Relaxed structures: Mo2Rh2Pt5

Films of Mo2Rh2Pt5 with (100) faces were cut to different thicknesses. Each has the bulk's composition, and bare surfaces. Indices refer to the conventional cell of the ordered crystal (C2/m). The in-plane lattice was held at the bulk's, and all atoms relaxed.

The (100) surface of Mo2Rh2Pt5 (C2/m), 4.1 Å film, relaxed in r2SCAN:
9
Lattice="3.9102 0 0 0 8.2465 0 0 0 15.7359" pbc="T T F"
Pt 0 2.762 6.471
Pt 0 0.134 6.637
Rh 0 5.419 6.56
Mo 1.955 4.175 7.581
Pt 1.955 6.869 7.868
Mo 1.955 1.317 8.154
Pt 0 5.358 9.099
Rh 0 0.072 9.176
Pt 0 2.729 9.265

The (100) surface of Mo2Rh2Pt5 (C2/m), 4.1 Å film, relaxed in PBEsol:
9
Lattice="3.8835 0 0 0 8.2096 0 0 0 15.7359" pbc="T T F"
Pt 0 2.732 6.505
Pt 0 0.108 6.622
Rh 0 5.388 6.569
Mo 1.942 4.169 7.63
Pt 1.942 6.838 7.868
Mo 1.942 1.298 8.106
Pt 0 5.359 9.114
Rh 0 0.079 9.167
Pt 0 2.736 9.231

The (100) surface of Mo2Rh2Pt5 (C2/m), 12.4 Å film, relaxed in r2SCAN:
27
Lattice="3.9102 0 0 0 8.2465 0 0 0 23.984" pbc="T T F"
Pt 0 0.093 6.556
Pt 0 2.755 6.554
Rh 0 5.387 6.598
Pt 1.955 6.882 7.819
Mo 1.955 1.315 7.852
Mo 1.955 4.16 7.858
Rh 0 0.024 9.249
Pt 0 5.49 9.188
Pt 0 2.767 9.26
Pt 1.955 1.343 10.632
Rh 1.955 4.109 10.6
Pt 1.955 6.888 10.686
Mo 0 0.005 11.98
Mo 0 2.732 12.004
Pt 0 5.492 11.992
Pt 1.955 4.096 13.298
Pt 1.955 1.394 13.352
Rh 1.955 6.875 13.384
Rh 0 2.713 14.735
Pt 0 8.217 14.724
Pt 0 5.494 14.796
Mo 1.955 1.422 16.132
Mo 1.955 6.824 16.126
Pt 1.955 4.102 16.165
Pt 0 2.644 17.428
Rh 0 5.597 17.386
Pt 0 8.228 17.43

The (100) surface of Mo2Rh2Pt5 (C2/m), 12.4 Å film, relaxed in PBEsol:
27
Lattice="3.8835 0 0 0 8.2096 0 0 0 23.984" pbc="T T F"
Pt 0 0.076 6.584
Pt 0 2.735 6.584
Rh 0 5.369 6.621
Pt 1.942 6.843 7.846
Mo 1.942 1.307 7.87
Mo 1.942 4.139 7.869
Pt 0 5.459 9.21
Rh 0 0.017 9.261
Pt 0 2.748 9.269
Pt 1.942 1.336 10.64
Rh 1.942 4.088 10.614
Pt 1.942 6.854 10.685
Mo 0 2.732 12.001
Pt 0 5.467 11.992
Mo 0 8.202 11.983
Pt 1.942 1.389 13.344
Pt 1.942 4.081 13.299
Rh 1.942 6.847 13.37
Rh 0 2.708 14.723
Pt 0 8.186 14.715
Pt 0 5.475 14.774
Mo 1.942 1.418 16.114
Pt 1.942 4.091 16.138
Mo 1.942 6.796 16.115
Pt 0 2.649 17.4
Rh 0 5.565 17.363
Pt 0 8.199 17.4

The (100) surface of Mo2Rh2Pt5 (C2/m), 16.5 Å film, relaxed in r2SCAN:
36
Lattice="3.9102 0 0 0 8.2465 0 0 0 28.108" pbc="T T F"
Pt 0 2.753 6.547
Pt 0 0.093 6.554
Rh 0 5.389 6.596
Mo 1.955 1.316 7.836
Mo 1.955 4.159 7.832
Pt 1.955 6.882 7.814
Rh 0 0.018 9.242
Pt 0 2.77 9.25
Pt 0 5.484 9.183
Pt 1.955 1.349 10.616
Rh 1.955 4.107 10.607
Pt 1.955 6.889 10.662
Mo 0 0.005 11.959
Mo 0 2.737 11.988
Pt 0 5.494 11.969
Pt 1.955 1.388 13.334
Pt 1.955 4.097 13.311
Rh 1.955 6.884 13.365
Rh 0 2.723 14.743
Pt 0 5.509 14.797
Pt 0 8.218 14.774
Mo 1.955 1.354 16.149
Pt 1.955 4.112 16.139
Mo 1.955 6.869 16.12
Pt 0 2.717 17.446
Pt 0 0.011 17.492
Rh 0 5.499 17.501
Rh 1.955 1.342 18.866
Pt 1.955 4.123 18.925
Pt 1.955 6.836 18.858
Mo 0 0.044 20.272
Pt 0 2.724 20.294
Mo 0 5.447 20.276
Rh 1.955 4.218 21.512
Pt 1.955 1.267 21.554
Pt 1.955 6.853 21.561

The (100) surface of Mo2Rh2Pt5 (C2/m), 16.5 Å film, relaxed in PBEsol:
36
Lattice="3.8835 0 0 0 8.2096 0 0 0 28.108" pbc="T T F"
Pt 0 0.075 6.591
Pt 0 2.733 6.587
Rh 0 5.371 6.629
Mo 1.942 1.307 7.867
Mo 1.942 4.137 7.858
Pt 1.942 6.843 7.85
Pt 0 5.454 9.213
Rh 0 0.011 9.264
Pt 0 2.751 9.269
Pt 1.942 1.341 10.636
Rh 1.942 4.086 10.628
Pt 1.942 6.853 10.675
Mo 0 2.734 11.993
Pt 0 5.466 11.981
Mo 0 8.201 11.973
Pt 1.942 1.379 13.338
Pt 1.942 4.077 13.32
Rh 1.942 6.852 13.364
Rh 0 2.712 14.744
Pt 0 5.486 14.788
Pt 0 8.184 14.77
Mo 1.942 1.362 16.135
Pt 1.942 4.097 16.127
Mo 1.942 6.829 16.115
Pt 0 2.71 17.433
Pt 0 0.013 17.472
Rh 0 5.478 17.48
Rh 1.942 1.342 18.844
Pt 1.942 6.812 18.839
Pt 1.942 4.11 18.895
Mo 0 0.046 20.241
Pt 0 2.72 20.258
Mo 0 5.426 20.25
Pt 1.942 1.279 21.517
Rh 1.942 4.193 21.479
Pt 1.942 6.83 21.521
